Relaxed structures: CaAl3Ge

One point defect at a time was put into CaAl3Ge: Al vacancy (site 1 of 3); Al vacancy (site 2 of 3); Al-on-Ge antisite. The perfect cell has 25 atoms. Its lattice was held, and the atoms relaxed.

A neutral Al vacancy (site 1 of 3) in CaAl3Ge (P1), 25-atom cell, relaxed in PBEsol:
24
Lattice="2.7471 5.8965 -5.5377 5.9917 -3.2014 -5.6207 -2.9717 -5.9767 -5.599" pbc="T T T"
Al 4.305 -4.711 -14.06
Al 4.278 -1.761 -14.015
Al 5.834 -3.231 -12.475
Ca 2.866 -3.167 -11.218
Ca 5.819 -0.224 -11.114
Ca -0.158 -0.132 -11.123
Ge 2.927 -6.096 -10.006
Ge 5.853 -3.186 -9.919
Ge -0.051 -3.12 -9.897
Ge 2.881 -0.216 -9.94
Al 1.314 1.416 -8.482
Al 4.489 -4.735 -8.359
Al 4.312 1.36 -8.416
Al 1.349 -1.57 -8.317
Al 1.862 -4.229 -8.161
Al 4.003 -2.067 -8.131
Al 0.162 -5.951 -6.968
Al 5.748 -0.329 -6.959
Al 2.817 2.859 -6.847
Ca -0.065 -2.994 -5.578
Ca 2.899 -0.118 -5.545
Ge 3.015 -3.106 -4.569
Al 1.576 -1.556 -2.881
Al 1.411 1.431 -2.774

A neutral Al vacancy (site 2 of 3) in CaAl3Ge (P1), 25-atom cell, relaxed in PBEsol:
24
Lattice="2.7471 5.8965 -5.5377 5.9917 -3.2014 -5.6207 -2.9717 -5.9767 -5.599" pbc="T T T"
Al 4.381 -4.713 -14.068
Al 4.273 -1.746 -13.964
Ca 2.841 -3.143 -11.135
Ca 5.748 -0.346 -11.056
Ca -0.149 0.03 -11.002
Ge -0.121 -3.049 -10.043
Ge 5.746 2.731 -10.03
Ge 3.08 -6.058 -9.894
Ge 5.768 -3.379 -9.867
Ge 2.818 -0.15 -9.856
Al 1.418 -4.61 -8.486
Al 4.435 -1.644 -8.404
Al 1.304 1.418 -8.361
Al 1.459 -1.753 -8.254
Al 4.234 1.472 -8.233
Al 3.377 -3.591 -7.086
Al 2.398 3.36 -7.033
Al 0.018 -6.066 -6.889
Al 5.893 -0.153 -6.851
Al -0.119 -0.096 -6.816
Ca 2.903 -0.112 -5.577
Ca 0.008 -3.079 -5.548
Al 1.576 -1.533 -2.909
Al 1.403 1.437 -2.796

A neutral Al-on-Ge antisite in CaAl3Ge (P1), 25-atom cell, relaxed in PBEsol:
25
Lattice="2.7471 5.8965 -5.5377 5.9917 -3.2014 -5.6207 -2.9717 -5.9767 -5.599" pbc="T T T"
Al 4.391 -4.716 -14.045
Al 4.253 -1.739 -13.917
Ca 2.861 -3.157 -11.154
Ca 5.814 -0.22 -11.151
Ge 2.939 -6.184 -9.979
Ge -0.106 -3.089 -9.931
Ge 2.797 -0.137 -9.922
Ge 5.756 2.747 -9.913
Al 1.488 -4.592 -8.452
Al 4.419 -1.653 -8.456
Al 4.442 -4.72 -8.365
Al 1.323 1.448 -8.425
Al 1.387 -1.621 -8.33
Al 4.302 1.314 -8.317
Al 0.042 -6.061 -6.891
Al 2.963 -3.13 -6.886
Al 5.9 -0.186 -6.883
Al -0.116 -0.035 -6.872
Al 2.806 2.881 -6.841
Ca -2.963 -5.978 -5.606
Ca -0.045 -3.054 -5.58
Ca 2.931 -0.134 -5.565
Al -0.089 -0.041 -4.33
Al 1.517 -1.54 -2.87
Al 1.414 1.434 -2.729
